Relaxed structures: Sb4STe5

In Sb4STe5, one Te atom in 20 (site 2 of 5) was replaced by As or Br. All runs used one cell of 40 atoms, in which the atoms and the lattice relaxed.

Sb4STe5 (Pm), relaxed in r2SCAN+D3(BJ):
{"group": "Pm", "cell": {"a": 7.315, "b": 4.225, "c": 10.536, "beta": 102.68}, "sites": [["S", "1a", 0.2361, 0, 0.6757], ["Sb", "1a", 0.3878, 0, 0.1865], ["Sb", "1a", 0.5801, 0, 0.7902], ["Sb", "1b", 0.1177, 0.5, 0.8091], ["Sb", "1b", 0.9009, 0.5, 0.1975], ["Te", "1a", 0.0005, 0, 0.99], ["Te", "1a", 0.7857, 0, 0.3586], ["Te", "1b", 0.2791, 0.5, 0.3602], ["Te", "1b", 0.4994, 0.5, 0.9981], ["Te", "1b", 0.7125, 0.5, 0.6342]]}

Sb4STe5 (Pm), relaxed in rVV10:
{"group": "Pm", "cell": {"a": 7.505, "b": 4.334, "c": 10.448, "beta": 103.29}, "sites": [["S", "1a", 0.2327, 0, 0.6643], ["Sb", "1a", 0.3893, 0, 0.1936], ["Sb", "1a", 0.5743, 0, 0.7858], ["Sb", "1b", 0.114, 0.5, 0.8016], ["Sb", "1b", 0.9023, 0.5, 0.2027], ["Te", "1a", 0.0021, 0, 0.9873], ["Te", "1a", 0.7921, 0, 0.3679], ["Te", "1b", 0.2823, 0.5, 0.3703], ["Te", "1b", 0.5, 0.5, 0.9991], ["Te", "1b", 0.7109, 0.5, 0.6273]]}

As substituting for Te (site 2 of 5) in Sb4STe5 (Pm), 1 in 20, relaxed in r2SCAN+D3(BJ):
40
Lattice="4.9566 0 10.1658 -7.348 8.4115 -0.0434 -7.348 -8.4115 -0.0434" pbc="T T T"
Sb -12.428 0 1.604
Sb -4.987 -4.207 1.894
Sb -5.023 0 1.889
Sb -4.987 4.207 1.894
Sb -8.578 -2.059 1.951
Sb -8.578 2.059 1.951
Sb -1.215 -2.1 2.073
Sb -1.215 2.1 2.073
Te -6.142 -6.356 3.613
Te -9.813 0 3.579
Te -6.142 6.356 3.613
Te -2.437 -4.186 3.666
Te -6.199 -2.118 3.665
Te -2.43 0 3.716
Te -6.199 2.118 3.665
Te -2.437 4.186 3.666
Te -3.629 -2.121 6.347
Te -3.629 2.121 6.347
Te -3.559 -6.355 6.391
Te -3.559 6.355 6.391
S -7.159 -4.443 6.683
S -7.159 4.443 6.683
S -7.207 0 6.791
S 0.216 0 6.814
Sb -4.985 -4.266 7.913
Sb -4.985 4.266 7.913
Sb -4.981 0 7.953
Sb -0.98 -2.17 8.122
Sb 2.408 0 8.053
Sb -0.98 2.17 8.122
Sb -8.538 -1.9 8.328
Sb -8.538 1.9 8.328
As -9.655 0 9.934
Te -2.36 -4.232 10.027
Te -2.36 4.232 10.027
Te -6.036 -2.13 10.072
Te 1.291 -2.096 10.133
Te -2.369 0 10.112
Te -6.036 2.13 10.072
Te 1.291 2.096 10.133

As substituting for Te (site 2 of 5) in Sb4STe5 (Pm), 1 in 20, relaxed in rVV10:
40
Lattice="5.0694 0 10.1028 -7.5417 8.6172 -0.0302 -7.5417 -8.6172 -0.0302" pbc="T T T"
Te -3.768 -2.142 -0.016
Te -3.768 2.142 -0.016
Sb -12.784 0 1.671
Sb -5.12 -4.31 1.97
Sb -8.804 -2.108 1.992
Sb -5.157 0 1.968
Sb -8.804 2.108 1.992
Sb -5.12 4.31 1.97
Sb -1.247 -2.151 2.076
Sb -1.247 2.151 2.076
Te -6.32 -6.518 3.686
Te -2.473 -4.29 3.72
Te -6.369 -2.173 3.748
Te -10.033 0 3.653
Te -6.369 2.173 3.748
Te -2.473 4.29 3.72
Te -6.32 6.518 3.686
Te -2.469 0 3.761
Te -3.674 -6.5 6.301
Te -3.724 -2.17 6.277
Te -3.724 2.17 6.277
Te -3.674 6.5 6.301
S -7.373 -4.512 6.583
S -7.373 4.512 6.583
S -7.394 0 6.671
S 0.201 0 6.669
Sb -5.167 -4.368 7.86
Sb -5.151 0 7.907
Sb 2.413 0 7.948
Sb -5.167 4.368 7.86
Sb -1.046 -2.232 8.016
Sb -1.046 2.232 8.016
Sb -8.776 -1.955 8.228
Sb -8.776 1.955 8.228
As -9.914 0 9.884
Te -2.412 -4.334 9.951
Te -6.214 -2.188 10.034
Te -2.42 0 10.04
Te -6.214 2.188 10.034
Te -2.412 4.334 9.951

Br substituting for Te (site 2 of 5) in Sb4STe5 (Pm), 1 in 20, relaxed in r2SCAN+D3(BJ):
40
Lattice="4.9361 0 10.2651 -7.2547 8.5906 -0.0763 -7.2547 -8.5906 -0.0763" pbc="T T T"
Sb -4.84 -4.267 1.842
Sb -8.418 -2.161 1.836
Sb -8.418 2.161 1.836
Sb -4.84 4.267 1.842
Sb -4.826 0 1.924
Sb -1.168 -2.165 2.036
Sb -12.087 0 1.976
Sb -1.168 2.165 2.036
Te -9.655 0 3.53
Te -2.36 -4.251 3.597
Te -6.077 -2.121 3.601
Te -6.077 2.121 3.601
Te -2.36 4.251 3.597
Te -6.061 -6.396 3.682
Te -2.377 0 3.655
Te -6.061 6.396 3.682
Te -3.597 -6.388 6.409
Te -3.597 6.388 6.409
Te -3.547 -2.129 6.465
Te -3.547 2.129 6.465
S -7.144 -4.113 6.812
S -7.123 0 6.781
S -7.144 4.113 6.812
S 0.174 0 6.924
Sb -8.243 -2.211 8.03
Sb -4.909 0 8.04
Sb -8.243 2.211 8.03
Sb -4.852 -4.229 8.099
Sb 2.392 0 8.069
Sb -4.852 4.229 8.099
Sb -1.061 -2.114 8.284
Sb -1.061 2.114 8.284
Br -9.562 0 10.022
Te -2.314 -4.265 10.079
Te -5.985 -2.127 10.149
Te -2.305 0 10.06
Te -5.985 2.127 10.149
Te -2.314 4.265 10.079
Te 1.319 -2.159 10.208
Te 1.319 2.159 10.208

Br substituting for Te (site 2 of 5) in Sb4STe5 (Pm), 1 in 20, relaxed in rVV10:
40
Lattice="5.058 0 10.2041 -7.4368 8.7649 -0.0744 -7.4368 -8.7649 -0.0744" pbc="T T T"
Te -11.196 -2.168 -0.099
Te -11.196 2.168 -0.099
Sb -4.987 -4.362 1.935
Sb -8.649 -2.209 1.894
Sb -8.649 2.209 1.894
Sb -4.987 4.362 1.935
Sb -1.202 -2.199 2.044
Sb -12.396 0 2.024
Sb -4.978 0 1.971
Sb -1.202 2.199 2.044
Te -9.885 0 3.613
Te -2.407 -4.348 3.664
Te -6.236 -2.172 3.689
Te -2.417 0 3.698
Te -6.236 2.172 3.689
Te -2.407 4.348 3.664
Te -6.228 -6.533 3.751
Te -6.228 6.533 3.751
Te -3.668 -6.524 6.316
Te -3.635 -2.175 6.346
Te -3.635 2.175 6.346
Te -3.668 6.524 6.316
S -7.299 0 6.637
S -7.324 -4.226 6.675
S -7.324 4.226 6.675
S 0.205 0 6.77
Sb -8.453 -2.257 7.911
Sb -8.453 2.257 7.911
Sb -4.983 -4.33 8.021
Sb -5.04 0 7.952
Sb 2.429 0 8.014
Sb -4.983 4.33 8.021
Sb -1.083 -2.168 8.14
Sb -1.083 2.168 8.14
Br -9.792 0 9.94
Te -2.359 -4.352 9.988
Te -2.332 0 9.957
Te -2.359 4.352 9.988
Te 1.346 -2.203 10.155
Te 1.346 2.203 10.155
